Relaxed structures: SnZnO2

In SnZnO2, every Sn atom was replaced by Mg, Ni or Pb. Each began in the structure of SnZnO2, and the atoms and the lattice relaxed within its symmetry.

MgZnO2 (R-3m), unstable to distortion according to a learned potential, relaxed in rev-vdW-DF2 (VASP):
{"group": "R-3m", "cell": {"a": 3.404, "c": 27.894}, "sites": [["Mg", "6c", 0, 0, 0.1285], ["O", "6c", 0, 0, 0.2055], ["O", "6c", 0, 0, 0.3743], ["Zn", "6c", 0, 0, 0.2926]]}

NiZnO2 (R-3m), spin-polarized, unstable to distortion according to a learned potential, relaxed in rev-vdW-DF2 (VASP):
{"group": "R-3m", "cell": {"a": 3.333, "c": 28.868}, "sites": [["Ni", "6c", 0, 0, 0.1304], ["O", "6c", 0, 0, 0.2034], ["O", "6c", 0, 0, 0.374], ["Zn", "6c", 0, 0, 0.2927]]}

PbZnO2 (R-3m), unstable to distortion according to a learned potential, relaxed in rev-vdW-DF2 (VASP):
{"group": "R-3m", "cell": {"a": 3.579, "c": 34.86}, "sites": [["O", "6c", 0, 0, 0.1899], ["O", "6c", 0, 0, 0.3649], ["Pb", "6c", 0, 0, 0.1177], ["Zn", "6c", 0, 0, 0.3035]]}

NiZnO2 (R-3m), held on the lattice of SnZnO2, spin-polarized, relaxed in rev-vdW-DF2 (VASP):
{"group": "R-3m", "cell": {"a": 3.505, "c": 34.823}, "sites": [["Ni", "6c", 0, 0, 0.139], ["O", "6c", 0, 0, 0.1968], ["O", "6c", 0, 0, 0.3659], ["Zn", "6c", 0, 0, 0.3022]]}
